Crystal record: VSn2NbTe8 (P2/m)

This crystal was derived from VSn2NbS8 (P2/m; itself made from SnS2 by substitution) by replacing S by Te.

Method
Structure relaxed by PBE+D3(BJ) in the program VASP. Also run on that structure: LAK (VASP).

Computing times, on virtual CPUs of a shared server
Method | k-points | One run
PBE+D3(BJ) (VASP) | 5×8×3 | 4.7 min on 16 CPUs
LAK (VASP) | 5×8×3 | 43 min on 16 CPUs
One run is the wall time to compute the 12-atom cell from scratch, at fixed geometry with those k-points, plus any analysis of its bands, orbitals and charges, which differs between methods.

A machine-learned potential finds that this structure, once disturbed, distorts and gains at least 15 meV per atom. The density of states is a broadened average over interpolated bands, and can be 20% or more from the value at the Fermi level itself. The spins were started parallel, and another order may lie lower.

Properties
Property | Method and value
Formation energy (eV/atom) | PBE+D3(BJ) gives −0.166
Spin moment per atom (μB) | PBE+D3(BJ) gives 0.15, LAK gives 0.18
Volume per atom (Å³) | PBE+D3(BJ) gives 27.86
Density of states within 0.4 eV of E_F (states/eV per atom) | PBE+D3(BJ) gives 0.68, LAK gives 0.45

It has no band gap in PBE+D3(BJ), and the states at the Fermi level are mainly Te p and V d.

Structure
The crystal is monoclinic (P2/m). Its primitive cell in POSCAR format:
VSn2NbTe8
1.0
6.7176 0 0.0342
0 3.9192 0
0.0665 0 12.6998
Te V Nb Sn
8 1 1 2
Direct
0.3332 0 0.1465
0.1743 0.5 0.3678
0.3379 0 0.6273
0.1673 0.5 0.8529
0.8327 0.5 0.1471
0.6621 0 0.3727
0.8257 0.5 0.6322
0.6668 0 0.8535
0.5 0.5 0.5
0 0 0.5
0 0 0
0.5 0.5 0